Crystal record: CaGaF5 (C2/m)

CaGaF5 was modelled from CaCrF5 (Immm) by replacing Cr by Co, then replacing Co by Ga.

How was it computed?
VASP relaxed the cell in r2SCAN, with PBE PAW potentials (F, Ca_sv, Ga_d), a 520 eV cutoff, Gaussian smearing of 0.02 eV. That geometry also served for the hybrid HSE06 (VASP). A copy was also relaxed with PBEsol (VASP).

Computing times, on virtual CPUs of a shared Intel Xeon server
Method | k-points | One run
r2SCAN (VASP) | 5×5×4 | not given
r2SCAN (GPAW) | 5×5×4 | 23 min on 8 CPUs
PBEsol (VASP) | 5×5×4 | not given
mBJ (VASP) | 5×5×4 | not given
CAM-B3LYP (VASP) | 3×3×2 | not given
HSE06 (VASP) | 3×3×2 | not given
HSE06+BSE (VASP) | 4×4×3 | not given
One run is the wall time to compute the 14-atom cell from scratch, at fixed geometry with those k-points, plus any analysis of its bands, orbitals and charges, which differs between methods. The time of a method with +BSE in its name includes its semilocal bands and screening, but not the run whose gap it borrows.

To within 0.02 Å, the relaxed crystal has the higher symmetry Immm. In a test of crystals so near a higher symmetry, about one in twenty had stopped over 1 meV per atom short of its minimum.

What does the calculation predict?
Property | r2SCAN | HSE06 | PBEsol
Band gap (eV) | 6.90 | 8.40 | 5.93
Formation energy (eV/atom) | −3.468 | n/a | −3.202
Volume per atom (Å³) | 14.39 | n/a | 14.35
Harmonic-mean electron mass (m_e) | 0.582 | n/a | 0.580

In r2SCAN the valence edge is mainly F p; the conduction edge is mainly Ga s and F s. CAM-B3LYP typically makes a semiconductor's gap 2.5 eV too wide. The hybrid CAM-B3LYP in the program VASP disagrees on the band gap, giving 11.61 eV. Excitons were added by the Bethe-Salpeter equation (HSE06+BSE, in VASP), on r2SCAN bands moved rigidly to the gap of HSE06. A supercell's folded zone can make an indirect gap and its exciton count as direct. In tests, such excitons' binding energies lay 10 to 90% above those of published calculations. The ions are held still. In a polar crystal their screening weakens the real binding, at times severalfold if it is well under 1 eV. The equation's k-mesh and limited bands can put its refractive index 5% off, or 10% near the absorption edge. HSE06's gap is often 1 to 3 eV too narrow in a wide-gap crystal, and about 1 eV in a thin film, which puts the excitons too low by as much, and an index up to 15% too high. In HSE06+BSE, the lowest direct exciton's binding energy is 2.16 eV, the lowest bright exciton's energy is 6.57 eV and the mean refractive index at 589 nm is 1.45. The binding energy counts from the smallest direct gap, and that exciton is dark or weak.

What is known of its stability?
At 0 K, the machine-learned potential SevenNet-0 finds a vibration that is very soft or unstable.

Where are the atoms?
Monoclinic, C2/m (No. 12), with a = 7.530 Å, b = 8.105 Å, c = 3.833 Å, β = 120.6°
F 2d (0, 1/2, 1/2), 4i (0.206, 0, 0.706), 4g (0, 0.271, 0)
Ca 2a (0, 0, 0)
Ga 2b (0, 1/2, 0)

Ca has 6 F at 2.20 to 2.33 Å; Ga has 6 F at 1.85 to 1.92 Å.